CdCaO2 (P-4m2)

CdCaO2 was modelled from CdZnO2 (P-4m2; itself made from ZnO by substitution) by replacing Zn by Ca. Relaxed with PBEsol (GPAW) in place of PBEsol (VASP), this cell has proportions that differ by 3%, so its geometry is uncertain.

How was it computed?
Structure relaxed by PBEsol in the program VASP. Also run on that structure: r2SCAN (VASP) and all-electron PBE (FLEUR). Relaxed separately: the machine-learned potential PET-OMat-S.

Computing times, on virtual CPUs of a shared server
Method | k-points | One run
PBEsol (VASP) | 11×11×7 | not given
PBE (FLEUR) | 11×11×7 | 8.7 min on 2 CPUs
r2SCAN (VASP) | 11×11×7 | not given
PET-OMat-S | n/a | under 1 s on 1 CPU
One run is the wall time to compute the 4-atom cell from scratch, at fixed geometry with those k-points, plus any analysis of its bands, orbitals and charges, which differs between methods.

Where are the atoms?
data_CdCaO2
_symmetry_space_group_name_H-M 'P-4m2'
_symmetry_Int_Tables_number 115
_cell_length_a 3.747
_cell_length_b 3.747
_cell_length_c 4.744
_cell_angle_alpha 90
_cell_angle_beta 90
_cell_angle_gamma 90
loop_
_atom_site_label
_atom_site_fract_x
_atom_site_fract_y
_atom_site_fract_z
O1 0.5 0 0.2536
Ca1 0 0 0
Cd1 0.5 0.5 0.5

Ca has 4 O at 2.23 Å; Cd has 4 O at 2.21 Å.

What does the calculation predict?
Property | Method and value
Band gap (eV) | PBEsol gives 1.33, r2SCAN gives 1.77, PBE gives 1.43
Formation energy (eV/atom) | PBEsol gives −1.957
Volume per atom (Å³) | PBEsol gives 16.65, PET-OMat-S gives 17.49
Bulk modulus (GPa) | PBEsol gives 77, PET-OMat-S gives 82
Harmonic-mean electron mass (m_e) | r2SCAN gives 0.333, PBE gives 0.323
Shear modulus (GPa) | PBEsol gives 15, PET-OMat-S gives 19

In PBEsol the gap is indirect; the valence edge is mainly O p; the conduction edge is mainly Cd s and O s. Local-orbital LDA in the program SIESTA has no result, as it relaxes the crystal to another structure.

What is known of its stability?
At 0 K, PBEsol finds no imaginary vibration at the zone centre.